Relaxed structures: TaWMo

A uniaxial stress strained TaWMo along [100]. Positive strain is tensile. Indices refer to the conventional cell of the ordered crystal (Fmm2). The atoms and the rest of the lattice relaxed, so that the only stress is the imposed one.

TaWMo (Fmm2), -3% uniaxial strain along [100], relaxed in PBE (VASP):
{"group": "Fmm2", "cell": {"a": 3.115, "b": 4.636, "c": 13.663}, "sites": [["Mo", "4a", 0, 0, 0.3356], ["Ta", "4a", 0, 0, 0.6671], ["W", "4a", 0, 0, 0.9972]]}

TaWMo (Fmm2), -1.5% uniaxial strain along [100], relaxed in PBE (VASP):
{"group": "Fmm2", "cell": {"a": 3.163, "b": 4.611, "c": 13.604}, "sites": [["Mo", "4a", 0, 0, 0.3356], ["Ta", "4a", 0, 0, 0.6671], ["W", "4a", 0, 0, 0.9973]]}

TaWMo (Fmm2), +1.5% uniaxial strain along [100], relaxed in PBE (VASP):
{"group": "Fmm2", "cell": {"a": 3.259, "b": 4.568, "c": 13.496}, "sites": [["Mo", "4a", 0, 0, 0.6644], ["Ta", "4a", 0, 0, 0.333], ["W", "4a", 0, 0, 0.0027]]}

TaWMo (Fmm2), +3% uniaxial strain along [100], relaxed in PBE (VASP):
{"group": "Fmm2", "cell": {"a": 3.308, "b": 4.549, "c": 13.437}, "sites": [["Mo", "4a", 0, 0, 0.6644], ["Ta", "4a", 0, 0, 0.333], ["W", "4a", 0, 0, 0.0026]]}

TaWMo (Fmm2), +3% uniaxial strain along [100], other dimensions held, relaxed in PBE (VASP):
{"group": "Fmm2", "cell": {"a": 3.308, "b": 4.588, "c": 13.551}, "sites": [["Mo", "4a", 0, 0, 0.6642], ["Ta", "4a", 0, 0, 0.3331], ["W", "4a", 0, 0, 0.0027]]}
